Relaxed structures: TaWCo6

Biaxial strain was applied to TaWCo6 in the (11-20) plane. Positive strain is tensile. The atoms and the rest of the lattice relaxed, so that the only stress is the imposed one.

TaWCo6 (P-6m2), -1.2% biaxial strain in the (11-20) plane, relaxed in PBEsol (Quantum ESPRESSO) (doubtful):
{"group": "Amm2", "cell": {"a": 4.016, "b": 5.115, "c": 8.666}, "sites": [["Co", "2a", 0, 0, 0.5084], ["Co", "2b", 0.5, 0, 0.8279], ["Co", "4d", 0, 0.2354, 0.7464], ["Co", "4e", 0.5, 0.2407, 0.5854], ["Ta", "2b", 0.5, 0, 0.3319], ["W", "2a", 0, 0, 0.0015]]}

TaWCo6 (P-6m2), -2.4% biaxial strain in the (11-20) plane, relaxed in PBEsol (Quantum ESPRESSO) (doubtful):
{"group": "Amm2", "cell": {"a": 3.967, "b": 5.174, "c": 8.561}, "sites": [["Co", "2a", 0, 0, 0.5081], ["Co", "2b", 0.5, 0, 0.8279], ["Co", "4d", 0, 0.2333, 0.7473], ["Co", "4e", 0.5, 0.2392, 0.5846], ["Ta", "2b", 0.5, 0, 0.3301], ["W", "2a", 0, 0, 0.0032]]}

TaWCo6 (P-6m2), -3.6% biaxial strain in the (11-20) plane, relaxed in PBEsol (Quantum ESPRESSO) (doubtful):
{"group": "Amm2", "cell": {"a": 3.918, "b": 5.25, "c": 8.456}, "sites": [["Co", "2a", 0, 0, 0.5076], ["Co", "2b", 0.5, 0, 0.8283], ["Co", "4d", 0, 0.2303, 0.7485], ["Co", "4e", 0.5, 0.2369, 0.5836], ["Ta", "2b", 0.5, 0, 0.3277], ["W", "2a", 0, 0, 0.0057]]}

TaWCo6 (P-6m2), -3.6% biaxial strain in the (11-20) plane, other dimensions held, relaxed in PBEsol (Quantum ESPRESSO) (doubtful):
{"group": "Amm2", "cell": {"a": 3.918, "b": 5.064, "c": 8.456}, "sites": [["Co", "2a", 0, 0, 0.5081], ["Co", "2b", 0.5, 0, 0.8277], ["Co", "4d", 0, 0.2346, 0.7472], ["Co", "4e", 0.5, 0.2395, 0.5849], ["Ta", "2b", 0.5, 0, 0.3308], ["W", "2a", 0, 0, 0.0026]]}
